Relaxed structures: Si

In pure Si, one Si atom in 36 (site 3 of 3) was replaced by Ti or Rh. All runs used one cell of 36 atoms, in which the atoms and the lattice relaxed.

Si (Cmcm), relaxed in SG4 (VASP):
{"group": "Cmcm", "cell": {"a": 3.809, "b": 10.669, "c": 12.623}, "sites": [["Si", "8f", 0, 0.0289, 0.0906], ["Si", "8f", 0, 0.2431, 0.055], ["Si", "8f", 0, 0.4287, 0.1572]]}

Ti substituting for Si (site 3 of 3) in Si (Cmcm), 1 in 36, relaxed in r2SCAN (our DFT code):
36
Lattice="5.7578 5.3931 -0.0054 -5.7578 5.3931 -0.0054 0 -0.013 12.7791" pbc="T T T"
Si -0.034 2.675 0.635
Si -1.886 8.068 0.629
Si 1.919 7.893 0.678
Si -0.082 0.407 1.135
Si 1.919 5.613 1.087
Si -1.838 5.8 1.13
Ti -3.839 4.607 2.026
Si -0.001 4.618 2.001
Si 3.84 4.618 2.001
Si 0 4.611 4.377
Si 3.838 4.611 4.377
Si -3.839 4.582 4.516
Si 1.919 5.686 5.237
Si -0.016 0.298 5.267
Si -1.903 5.691 5.262
Si -0.002 2.606 5.695
Si -1.917 7.999 5.69
Si 1.919 7.977 5.765
Si -1.901 2.763 7.122
Si 1.919 2.762 7.088
Si -0.018 8.156 7.117
Si 1.919 5.066 7.538
Si -1.908 5.07 7.561
Si -0.011 10.463 7.556
Si 0.005 6.145 8.398
Si 3.833 6.145 8.398
Si -3.839 6.151 8.39
Si -0.007 6.153 10.746
Si 3.845 6.153 10.746
Si -3.839 6.168 10.753
Si -1.931 5.096 11.621
Si 1.919 5.051 11.559
Si 0.012 10.489 11.615
Si -1.955 2.782 12.036
Si 1.919 2.771 12.047
Si 0.035 8.175 12.031

Ti substituting for Si (site 3 of 3) in Si (Cmcm), 1 in 36, relaxed in PBEsol (our DFT code):
36
Lattice="5.7397 5.3834 -0.0077 -5.7397 5.3834 -0.0077 0 -0.0185 12.7396" pbc="T T T"
Si -0.037 2.68 0.626
Si -1.876 8.063 0.618
Si 1.913 7.877 0.693
Si -0.072 0.415 1.142
Si 1.913 5.593 1.076
Si -1.841 5.798 1.135
Ti -3.826 4.598 2.015
Si -0.006 4.609 1.995
Si 3.833 4.609 1.995
Si 0 4.598 4.361
Si 3.826 4.598 4.361
Si -3.826 4.561 4.49
Si -0.015 0.296 5.244
Si -1.898 5.679 5.236
Si 1.913 5.671 5.218
Si -0.001 2.6 5.673
Si -1.912 7.984 5.665
Si 1.913 7.958 5.746
Si -1.892 2.752 7.099
Si 1.913 2.751 7.065
Si -0.021 8.135 7.092
Si -1.902 5.056 7.532
Si 1.913 5.052 7.513
Si -0.011 10.439 7.524
Si -3.826 6.136 8.357
Si 0.005 6.132 8.369
Si 3.821 6.132 8.369
Si -0.011 6.138 10.713
Si 3.837 6.138 10.713
Si -3.826 6.154 10.716
Si 1.913 5.035 11.512
Si -1.929 5.083 11.59
Si 0.016 10.466 11.582
Si -1.957 2.77 12
Si 1.913 2.759 12.007
Si 0.044 8.154 11.992

Ti substituting for Si (site 3 of 3) in Si (Cmcm), 1 in 36, relaxed in SG4 (VASP):
36
Lattice="5.7167 5.3703 -0.007 -5.7167 5.3703 -0.007 0 -0.0167 12.7061" pbc="T T T"
Si -0.038 2.679 0.622
Si -1.867 8.05 0.615
Si 1.906 7.85 0.695
Si -0.074 0.421 1.136
Si 1.906 5.571 1.072
Si -1.831 5.791 1.129
Ti -3.811 4.584 2.007
Si -0.01 4.597 1.992
Si 3.822 4.597 1.992
Si -0.001 4.587 4.352
Si 3.812 4.587 4.352
Si -3.811 4.552 4.484
Si -0.016 0.299 5.232
Si -1.89 5.669 5.225
Si 1.906 5.659 5.206
Si -0.002 2.597 5.659
Si 1.906 7.94 5.733
Si -1.904 7.967 5.652
Si 1.906 2.743 7.047
Si -1.884 2.745 7.083
Si -0.021 8.115 7.076
Si -1.894 5.043 7.513
Si 1.906 5.039 7.494
Si -0.012 10.413 7.506
Si -3.811 6.123 8.334
Si 0.006 6.118 8.348
Si 3.806 6.118 8.348
Si -3.811 6.142 10.686
Si -0.012 6.125 10.686
Si 3.823 6.125 10.686
Si 1.906 5.022 11.479
Si -1.923 5.071 11.562
Si 0.018 10.441 11.555
Si -1.954 2.763 11.967
Si 1.906 2.753 11.974
Si 0.048 8.134 11.96

Ti substituting for Si (site 3 of 3) in Si (Cmcm), 1 in 36, relaxed in HSE06 (our DFT code):
36
Lattice="5.7534 5.3787 -0.0033 -5.7534 5.3787 -0.0033 0 -0.008 12.7838" pbc="T T T"
Si -0.033 2.664 0.636
Si -1.885 8.042 0.633
Si 1.918 7.875 0.673
Si -0.081 0.396 1.126
Si 1.918 5.597 1.091
Si -1.837 5.774 1.122
Ti -3.836 4.594 2.031
Si 0 4.602 2.005
Si 3.836 4.602 2.005
Si -0.001 4.602 4.381
Si 3.836 4.602 4.381
Si -3.836 4.579 4.523
Si 1.918 5.674 5.242
Si -0.018 0.303 5.274
Si -1.9 5.682 5.271
Si -0.003 2.606 5.703
Si -1.914 7.985 5.7
Si 1.918 7.962 5.772
Si -1.901 2.76 7.125
Si 1.918 2.76 7.09
Si -0.017 8.139 7.121
Si 1.918 5.06 7.54
Si -1.906 5.063 7.565
Si -0.012 10.442 7.562
Si -3.836 6.142 8.394
Si 0.006 6.135 8.404
Si 3.83 6.135 8.404
Si -0.005 6.139 10.752
Si 3.84 6.139 10.752
Si -3.836 6.155 10.758
Si 1.918 5.041 11.571
Si -1.928 5.083 11.621
Si 0.01 10.462 11.617
Si -1.95 2.774 12.043
Si 0.032 8.153 12.039
Si 1.918 2.764 12.058

Rh substituting for Si (site 3 of 3) in Si (Cmcm), 1 in 36, spin-polarized, relaxed in r2SCAN (our DFT code):
36
Lattice="5.7085 5.3514 0.0637 -5.7085 5.3514 0.0637 0 0.1526 12.7236" pbc="T T T"
Si 1.903 7.89 0.741
Si 0.021 2.504 0.779
Si -1.924 7.855 0.843
Si 0.12 0.177 1.167
Si -2.023 5.528 1.23
Si 1.903 5.595 1.187
Rh -3.806 4.391 2.134
Si -0.032 4.518 2.061
Si 3.838 4.518 2.061
Si 0 4.725 4.405
Si 3.805 4.725 4.405
Si -3.806 4.855 4.415
Si -0.024 0.489 5.216
Si 1.903 5.822 5.246
Si -1.879 5.841 5.28
Si -0.004 2.761 5.719
Si 1.903 8.127 5.713
Si -1.898 8.113 5.783
Si -1.918 2.905 7.089
Si 1.903 2.898 7.11
Si 0.015 8.257 7.153
Si 1.903 5.189 7.549
Si -1.903 5.189 7.571
Si 0.001 10.541 7.634
Si -3.806 6.249 8.444
Si 0.005 6.249 8.428
Si 3.8 6.249 8.428
Si -3.806 6.209 10.795
Si -0.011 6.218 10.778
Si 3.817 6.218 10.778
Si -1.902 5.126 11.63
Si 1.903 5.143 11.613
Si -0.001 10.477 11.694
Si -1.87 2.823 12.052
Si 1.903 2.848 12.071
Si -0.033 8.175 12.116

Rh substituting for Si (site 3 of 3) in Si (Cmcm), 1 in 36, spin-polarized, relaxed in PBEsol (our DFT code):
36
Lattice="5.6955 5.3364 0.0637 -5.6955 5.3364 0.0637 0 0.1524 12.6905" pbc="T T T"
Si 1.898 7.884 0.744
Si 0.026 2.493 0.784
Si -1.924 7.829 0.848
Si 0.138 0.166 1.168
Si -2.037 5.503 1.232
Si 1.898 5.586 1.185
Si -0.036 4.506 2.049
Si 3.833 4.506 2.049
Rh -3.797 4.368 2.142
Si 0.001 4.715 4.388
Si 3.796 4.715 4.388
Si -3.797 4.848 4.403
Si -0.028 0.492 5.201
Si 1.898 5.811 5.228
Si -1.871 5.829 5.265
Si -0.004 2.761 5.704
Si 1.898 8.112 5.692
Si -1.895 8.097 5.768
Si -1.917 2.895 7.067
Si 1.898 2.888 7.092
Si 0.018 8.232 7.131
Si 1.898 5.176 7.527
Si -1.9 5.175 7.551
Si 0.002 10.511 7.615
Si -3.797 6.232 8.423
Si 0.005 6.233 8.403
Si 3.792 6.233 8.403
Si -0.012 6.2 10.749
Si 3.809 6.2 10.749
Si -3.797 6.186 10.769
Si -1.894 5.108 11.601
Si 1.899 5.129 11.582
Si -0.005 10.445 11.665
Si -1.859 2.808 12.026
Si 1.899 2.835 12.039
Si -0.04 8.144 12.09

Rh substituting for Si (site 3 of 3) in Si (Cmcm), 1 in 36, spin-polarized, relaxed in HSE06 (our DFT code):
36
Lattice="5.6987 5.3339 0.0651 -5.6987 5.3339 0.0651 0 0.1553 12.7369" pbc="T T T"
Si 1.9 7.875 0.72
Si 0.026 2.488 0.781
Si -1.926 7.821 0.846
Si 0.139 0.161 1.164
Si -2.038 5.495 1.229
Si 1.9 5.582 1.192
Si -0.037 4.502 2.06
Si 3.836 4.502 2.06
Rh -3.799 4.35 2.157
Si 0 4.709 4.406
Si 3.799 4.709 4.406
Si -3.799 4.851 4.433
Si -0.03 0.491 5.227
Si -1.87 5.825 5.292
Si 1.9 5.805 5.252
Si -0.007 2.758 5.728
Si 1.9 8.106 5.722
Si -1.893 8.091 5.793
Si -1.917 2.898 7.097
Si 1.9 2.891 7.115
Si 0.017 8.232 7.162
Si -1.9 5.177 7.579
Si 1.9 5.177 7.553
Si 0 10.511 7.645
Si 0.006 6.233 8.44
Si 3.793 6.233 8.44
Si -3.799 6.235 8.455
Si -3.799 6.194 10.807
Si -0.011 6.202 10.79
Si 3.81 6.202 10.79
Si -1.897 5.114 11.644
Si 1.9 5.136 11.635
Si -0.002 10.448 11.709
Si -1.856 2.816 12.064
Si 1.9 2.842 12.086
Si -0.044 8.15 12.129
